Relaxed structures: WMoN2

In WMoN2, every Mo atom was replaced by V or Ru. Each began in the structure of WMoN2, and the atoms and the lattice relaxed within its symmetry.

WMoN2 (Cc), relaxed in PBEsol (VASP):
{"group": "Cc", "cell": {"a": 5.687, "b": 9.871, "c": 5.664, "beta": 90.08}, "sites": [["Mo", "4a", 0.2612, 0.2416, 0.0083], ["Mo", "4a", 0.4982, 0.4949, 0.511], ["N", "4a", 0.2486, 0.4149, 0.2497], ["N", "4a", 0.2541, 0.0819, 0.7484], ["N", "4a", 0.4986, 0.3325, 0.7584], ["N", "4a", 0.4999, 0.1657, 0.2797], ["W", "4a", 0.0036, 0.4906, 0.509], ["W", "4a", 0.2359, 0.2559, 0.5086]]}

WVN2 (C2/c), relaxed in r2SCAN (VASP):
{"group": "C2/c", "cell": {"a": 5.594, "b": 9.692, "c": 5.538, "beta": 90.08}, "sites": [["N", "4e", 0, 0.1654, 0.25], ["N", "4e", 0, 0.3316, 0.75], ["N", "8f", 0.2454, 0.0833, 0.7537], ["V", "4a", 0, 0, 0], ["V", "4c", 0.25, 0.25, 0], ["W", "4b", 0, 0.5, 0], ["W", "4d", 0.25, 0.25, 0.5]]}

WRuN2 (Cc), relaxed in r2SCAN (VASP):
{"group": "Cc", "cell": {"a": 6.221, "b": 9.86, "c": 5.674, "beta": 102.81}, "sites": [["N", "4a", 0.2052, 0.4078, 0.2989], ["N", "4a", 0.2681, 0.0713, 0.7011], ["N", "4a", 0.4901, 0.1668, 0.2584], ["N", "4a", 0.4955, 0.3338, 0.8136], ["Ru", "4a", 0.2414, 0.2138, 0.9494], ["Ru", "4a", 0.4682, 0.4878, 0.5465], ["W", "4a", 0.0154, 0.4934, 0.514], ["W", "4a", 0.3162, 0.2432, 0.4911]]}
